Relaxed structures: Zr4S2Se5Te

In Zr4S2Se5Te, one S atom in 6 (site 1 of 2) was replaced by O or As. All runs used one cell of 36 atoms, in which the atoms and the lattice relaxed.

Zr4S2Se5Te (P3m1), relaxed in rVV10:
{"group": "P3m1", "cell": {"a": 3.809, "c": 24.748}, "sites": [["S", "1c", "2/3", "1/3", 0.0653], ["S", "1c", "2/3", "1/3", 0.3066], ["Se", "1b", "1/3", "2/3", 0.1849], ["Se", "1b", "1/3", "2/3", 0.4262], ["Se", "1b", "1/3", "2/3", 0.9436], ["Se", "1c", "2/3", "1/3", 0.5559], ["Se", "1c", "2/3", "1/3", 0.8233], ["Te", "1b", "1/3", "2/3", 0.682], ["Zr", "1a", 0, 0, 0.0098], ["Zr", "1a", 0, 0, 0.251], ["Zr", "1a", 0, 0, 0.4909], ["Zr", "1a", 0, 0, 0.7606]]}

Zr4S2Se5Te (P3m1), relaxed in HSE06+D3(BJ):
{"group": "P3m1", "cell": {"a": 3.713, "c": 23.778}, "sites": [["S", "1c", "2/3", "1/3", 0.691], ["S", "1c", "2/3", "1/3", 0.9337], ["Se", "1b", "1/3", "2/3", 0.059], ["Se", "1b", "1/3", "2/3", 0.5741], ["Se", "1b", "1/3", "2/3", 0.8163], ["Se", "1c", "2/3", "1/3", 0.1759], ["Se", "1c", "2/3", "1/3", 0.441], ["Te", "1b", "1/3", "2/3", 0.3203], ["Zr", "1a", 0, 0, 0.2405], ["Zr", "1a", 0, 0, 0.5077], ["Zr", "1a", 0, 0, 0.7489], ["Zr", "1a", 0, 0, 0.9915]]}

O substituting for S (site 1 of 2) in Zr4S2Se5Te (P3m1), 1 in 6, relaxed in r2SCAN+D3(BJ):
{"group": "P31m", "cell": {"a": 6.506, "c": 24.683}, "sites": [["O", "1a", 0, 0, 0.2803], ["S", "1a", 0, 0, 0.0659], ["S", "2b", "1/3", "2/3", 0.0656], ["S", "2b", "1/3", "2/3", 0.3074], ["Se", "1a", 0, 0, 0.5549], ["Se", "1a", 0, 0, 0.8226], ["Se", "2b", "1/3", "2/3", 0.5548], ["Se", "2b", "1/3", "2/3", 0.8226], ["Se", "3c", 0, 0.3325, 0.4266], ["Se", "3c", 0, 0.3333, 0.9451], ["Se", "3c", 0, 0.3468, 0.1882], ["Te", "3c", 0, 0.3333, 0.6831], ["Zr", "3c", 0, 0.6666, 0.4908], ["Zr", "3c", 0, "2/3", 0.7606], ["Zr", "3c", 0, 0.6667, 0.0103], ["Zr", "3c", 0, 0.6885, 0.2537]]}

O substituting for S (site 1 of 2) in Zr4S2Se5Te (P3m1), 1 in 6, relaxed in rVV10:
{"group": "P31m", "cell": {"a": 6.562, "c": 24.719}, "sites": [["O", "1a", 0, 0, 0.2812], ["S", "1a", 0, 0, 0.0672], ["S", "2b", "1/3", "2/3", 0.0669], ["S", "2b", "1/3", "2/3", 0.308], ["Se", "1a", 0, 0, 0.5555], ["Se", "1a", 0, 0, 0.8241], ["Se", "2b", "1/3", "2/3", 0.5554], ["Se", "2b", "1/3", "2/3", 0.8241], ["Se", "3c", 0, 0.3323, 0.4247], ["Se", "3c", 0, 0.3333, 0.9445], ["Se", "3c", 0, 0.3465, 0.1872], ["Te", "3c", 0, 0.3333, 0.6818], ["Zr", "3c", 0, 0.6665, 0.49], ["Zr", "3c", 0, 0.6667, 0.7609], ["Zr", "3c", 0, 0.6667, 0.0111], ["Zr", "3c", 0, 0.6886, 0.2541]]}

O substituting for S (site 1 of 2) in Zr4S2Se5Te (P3m1), 1 in 6, relaxed in HSE06+D3(BJ):
{"group": "P31m", "cell": {"a": 6.4, "c": 23.728}, "sites": [["O", "1a", 0, 0, 0.2826], ["S", "1a", 0, 0, 0.0682], ["S", "2b", "1/3", "2/3", 0.0679], ["S", "2b", "1/3", "2/3", 0.3104], ["Se", "1a", 0, 0, 0.5588], ["Se", "1a", 0, 0, 0.8248], ["Se", "2b", "1/3", "2/3", 0.5588], ["Se", "2b", "1/3", "2/3", 0.8248], ["Se", "3c", 0, 0.3319, 0.4246], ["Se", "3c", 0, 0.3333, 0.9417], ["Se", "3c", 0, 0.3467, 0.1859], ["Te", "3c", 0, 0.3333, 0.6795], ["Zr", "3c", 0, 0.6663, 0.4917], ["Zr", "3c", 0, 0.6667, 0.7597], ["Zr", "3c", 0, 0.6668, 0.0098], ["Zr", "3c", 0, 0.6878, 0.2543]]}

As substituting for S (site 1 of 2) in Zr4S2Se5Te (P3m1), 1 in 6, relaxed in r2SCAN+D3(BJ):
{"group": "P31m", "cell": {"a": 6.552, "c": 24.505}, "sites": [["As", "1a", 0, 0, 0.3132], ["S", "1a", 0, 0, 0.065], ["S", "2b", "1/3", "2/3", 0.065], ["S", "2b", "1/3", "2/3", 0.3067], ["Se", "1a", 0, 0, 0.5546], ["Se", "1a", 0, 0, 0.8217], ["Se", "2b", "1/3", "2/3", 0.5544], ["Se", "2b", "1/3", "2/3", 0.8217], ["Se", "3c", 0, 0.3308, 0.1856], ["Se", "3c", 0, 0.3317, 0.4264], ["Se", "3c", 0, 0.3334, 0.9446], ["Te", "3c", 0, 0.3334, 0.6822], ["Zr", "3c", 0, 0.666, 0.2511], ["Zr", "3c", 0, 0.6666, 0.4901], ["Zr", "3c", 0, 0.6667, 0.7599], ["Zr", "3c", 0, 0.6667, 0.01]]}

As substituting for S (site 1 of 2) in Zr4S2Se5Te (P3m1), 1 in 6, relaxed in rVV10:
{"group": "P31m", "cell": {"a": 6.609, "c": 24.592}, "sites": [["As", "1a", 0, 0, 0.3141], ["S", "1a", 0, 0, 0.0655], ["S", "2b", "1/3", "2/3", 0.0656], ["S", "2b", "1/3", "2/3", 0.3069], ["Se", "1a", 0, 0, 0.5559], ["Se", "1a", 0, 0, 0.8232], ["Se", "2b", "1/3", "2/3", 0.5558], ["Se", "2b", "1/3", "2/3", 0.8232], ["Se", "3c", 0, 0.331, 0.1841], ["Se", "3c", 0, 0.3315, 0.4255], ["Se", "3c", 0, 0.3334, 0.9435], ["Te", "3c", 0, 0.3334, 0.6813], ["Zr", "3c", 0, 0.6659, 0.2508], ["Zr", "3c", 0, 0.6665, 0.4904], ["Zr", "3c", 0, 0.6667, 0.7603], ["Zr", "3c", 0, 0.6667, 0.0102]]}

As substituting for S (site 1 of 2) in Zr4S2Se5Te (P3m1), 1 in 6, relaxed in HSE06+D3(BJ):
{"group": "P31m", "cell": {"a": 6.431, "c": 23.596}, "sites": [["As", "1a", 0, 0, 0.317], ["S", "1a", 0, 0, 0.0671], ["S", "2b", "1/3", "2/3", 0.0672], ["S", "2b", "1/3", "2/3", 0.3101], ["Se", "1a", 0, 0, 0.5587], ["Se", "1a", 0, 0, 0.824], ["Se", "2b", "1/3", "2/3", 0.5585], ["Se", "2b", "1/3", "2/3", 0.824], ["Se", "3c", 0, 0.3305, 0.4244], ["Se", "3c", 0, 0.3316, 0.1832], ["Se", "3c", 0, 0.3334, 0.941], ["Te", "3c", 0, 0.3334, 0.6783], ["Zr", "3c", 0, 0.6662, 0.2515], ["Zr", "3c", 0, 0.6664, 0.4911], ["Zr", "3c", 0, 0.6667, 0.759], ["Zr", "3c", 0, 0.6667, 0.0094]]}
